Relaxed structures: PdNi3Si2

Hydrostatic pressure was applied to PdNi3Si2. The atoms and the lattice relaxed at each pressure.

PdNi3Si2 (P-3m1), at 1.5 GPa, relaxed in PBE (GPAW):
{"group": "P-3m1", "cell": {"a": 3.944, "c": 5.275}, "sites": [["Ni", "1a", 0, 0, 0], ["Ni", "2d", "1/3", "2/3", 0.2331], ["Pd", "1b", 0, 0, 0.5], ["Si", "2d", "1/3", "2/3", 0.7741]]}

PdNi3Si2 (P-3m1), at 3 GPa, relaxed in PBE (GPAW):
{"group": "P-3m1", "cell": {"a": 3.937, "c": 5.253}, "sites": [["Ni", "1a", 0, 0, 0], ["Ni", "2d", "1/3", "2/3", 0.2337], ["Pd", "1b", 0, 0, 0.5], ["Si", "2d", "1/3", "2/3", 0.7737]]}

PdNi3Si2 (P-3m1), at 4.5 GPa, relaxed in PBE (GPAW):
{"group": "P-3m1", "cell": {"a": 3.93, "c": 5.232}, "sites": [["Ni", "1a", 0, 0, 0], ["Ni", "2d", "1/3", "2/3", 0.2343], ["Pd", "1b", 0, 0, 0.5], ["Si", "2d", "1/3", "2/3", 0.7734]]}

PdNi3Si2 (P-3m1), at 6 GPa, relaxed in PBE (GPAW):
{"group": "P-3m1", "cell": {"a": 3.923, "c": 5.213}, "sites": [["Ni", "1a", 0, 0, 0], ["Ni", "2d", "1/3", "2/3", 0.2347], ["Pd", "1b", 0, 0, 0.5], ["Si", "2d", "1/3", "2/3", 0.773]]}
